Relaxed structures: AgAuSn

In AgAuSn, every Ag atom was replaced by Cu, Pd or Cd. Each began in the structure of AgAuSn, and the atoms and the lattice relaxed within its symmetry.

AgAuSn (F-43m), relaxed in GAM (VASP):
{"group": "F-43m", "cell": {"a": 6.723}, "sites": [["Ag", "4a", 0, 0, 0], ["Au", "4c", 0.25, 0.25, 0.25], ["Sn", "4b", 0, 0, 0.5]]}

AgAuSn (F-43m), relaxed in revTPSS (VASP):
{"group": "F-43m", "cell": {"a": 6.396}, "sites": [["Ag", "4a", 0, 0, 0], ["Au", "4c", 0.25, 0.25, 0.25], ["Sn", "4b", 0, 0, 0.5]]}

CuAuSn (F-43m), relaxed in r2SCAN (our DFT code):
{"group": "F-43m", "cell": {"a": 6.217}, "sites": [["Au", "4c", 0.25, 0.25, 0.25], ["Cu", "4a", 0, 0, 0], ["Sn", "4b", 0, 0, 0.5]]}

CuAuSn (F-43m), relaxed in PBEsol (our DFT code):
{"group": "F-43m", "cell": {"a": 6.181}, "sites": [["Au", "4c", 0.25, 0.25, 0.25], ["Cu", "4a", 0, 0, 0], ["Sn", "4b", 0, 0, 0.5]]}

CuAuSn (F-43m), relaxed in GAM (VASP):
{"group": "F-43m", "cell": {"a": 6.454}, "sites": [["Au", "4c", 0.25, 0.25, 0.25], ["Cu", "4a", 0, 0, 0], ["Sn", "4b", 0, 0, 0.5]]}

CuAuSn (F-43m), relaxed in LDA (GPAW):
{"group": "F-43m", "cell": {"a": 6.121}, "sites": [["Au", "4c", 0.25, 0.25, 0.25], ["Cu", "4a", 0, 0, 0], ["Sn", "4b", 0, 0, 0.5]]}

CuAuSn (F-43m), relaxed in revTPSS (VASP):
{"group": "F-43m", "cell": {"a": 6.184}, "sites": [["Au", "4c", 0.25, 0.25, 0.25], ["Cu", "4a", 0, 0, 0], ["Sn", "4b", 0, 0, 0.5]]}

CuAuSn (F-43m), relaxed in HSE06 (our DFT code):
{"group": "F-43m", "cell": {"a": 6.242}, "sites": [["Au", "4c", 0.25, 0.25, 0.25], ["Cu", "4a", 0, 0, 0], ["Sn", "4b", 0, 0, 0.5]]}

PdAuSn (F-43m), unstable to distortion according to a learned potential, relaxed in GAM (VASP):
{"group": "F-43m", "cell": {"a": 6.518}, "sites": [["Au", "4c", 0.25, 0.25, 0.25], ["Pd", "4a", 0, 0, 0], ["Sn", "4b", 0, 0, 0.5]]}

PdAuSn (F-43m), unstable to distortion according to a learned potential, relaxed in revTPSS (VASP):
{"group": "F-43m", "cell": {"a": 6.261}, "sites": [["Au", "4c", 0.25, 0.25, 0.25], ["Pd", "4a", 0, 0, 0], ["Sn", "4b", 0, 0, 0.5]]}

CdAuSn (F-43m), relaxed in GAM (VASP):
{"group": "F-43m", "cell": {"a": 6.823}, "sites": [["Au", "4c", 0.25, 0.25, 0.25], ["Cd", "4a", 0, 0, 0], ["Sn", "4b", 0, 0, 0.5]]}

CdAuSn (F-43m), relaxed in LDA (GPAW):
{"group": "F-43m", "cell": {"a": 6.435}, "sites": [["Au", "4c", 0.25, 0.25, 0.25], ["Cd", "4a", 0, 0, 0], ["Sn", "4b", 0, 0, 0.5]]}

CdAuSn (F-43m), relaxed in revTPSS (VASP):
{"group": "F-43m", "cell": {"a": 6.514}, "sites": [["Au", "4c", 0.25, 0.25, 0.25], ["Cd", "4a", 0, 0, 0], ["Sn", "4b", 0, 0, 0.5]]}

CdAuSn (F-43m), relaxed in HSE06 (our DFT code):
{"group": "F-43m", "cell": {"a": 6.566}, "sites": [["Au", "4c", 0.25, 0.25, 0.25], ["Cd", "4a", 0, 0, 0], ["Sn", "4b", 0, 0, 0.5]]}

CdAuSn (F-43m), held on the lattice of AgAuSn, relaxed in r2SCAN (our DFT code):
{"group": "F-43m", "cell": {"a": 6.448}, "sites": [["Au", "4c", 0.25, 0.25, 0.25], ["Cd", "4a", 0, 0, 0], ["Sn", "4b", 0, 0, 0.5]]}

CdAuSn (F-43m), held on the lattice of AgAuSn, relaxed in PBEsol (our DFT code):
{"group": "F-43m", "cell": {"a": 6.393}, "sites": [["Au", "4c", 0.25, 0.25, 0.25], ["Cd", "4a", 0, 0, 0], ["Sn", "4b", 0, 0, 0.5]]}

CdAuSn (F-43m), held on the lattice of AgAuSn, relaxed in GAM (VASP):
{"group": "F-43m", "cell": {"a": 6.722}, "sites": [["Au", "4c", 0.25, 0.25, 0.25], ["Cd", "4a", 0, 0, 0], ["Sn", "4b", 0, 0, 0.5]]}

CdAuSn (F-43m), held on the lattice of AgAuSn, relaxed in LDA (GPAW):
{"group": "F-43m", "cell": {"a": 6.329}, "sites": [["Au", "4c", 0.25, 0.25, 0.25], ["Cd", "4a", 0, 0, 0], ["Sn", "4b", 0, 0, 0.5]]}

CdAuSn (F-43m), held on the lattice of AgAuSn, relaxed in revTPSS (VASP):
{"group": "F-43m", "cell": {"a": 6.396}, "sites": [["Au", "4c", 0.25, 0.25, 0.25], ["Cd", "4a", 0, 0, 0], ["Sn", "4b", 0, 0, 0.5]]}

CdAuSn (F-43m), held on the lattice of AgAuSn, relaxed in HSE06 (our DFT code):
{"group": "F-43m", "cell": {"a": 6.464}, "sites": [["Au", "4c", 0.25, 0.25, 0.25], ["Cd", "4a", 0, 0, 0], ["Sn", "4b", 0, 0, 0.5]]}
